Relaxed structures: WGeSi

Films of WGeSi were cut with (100) or (110) faces. Each has the bulk's composition, and bare surfaces. The in-plane lattice was held at the bulk's, and all atoms relaxed.

The (100) surface of WGeSi (I4mm), 11.4 Å film, relaxed in PBEsol (GPAW):
21
Lattice="3.257 0 0 0 8.0126 0 0 0 22.7711" pbc="T T F"
Ge 1.629 6.627 6.394
Si 1.629 1.385 6.543
W 1.629 4.015 6.722
Ge 0 2.649 8.134
Si 0 5.369 8.064
W 0 0.016 8.171
Ge 1.629 6.666 9.744
Si 1.629 1.3 9.758
W 1.629 4.025 9.794
W 0 0.018 11.386
Ge 0 2.672 11.386
Si 0 5.318 11.386
Si 1.629 1.3 13.013
W 1.629 4.025 12.977
Ge 1.629 6.666 13.027
W 0 0.016 14.6
Ge 0 2.649 14.637
Si 0 5.369 14.708
W 1.629 4.015 16.049
Si 1.629 1.385 16.228
Ge 1.629 6.627 16.377
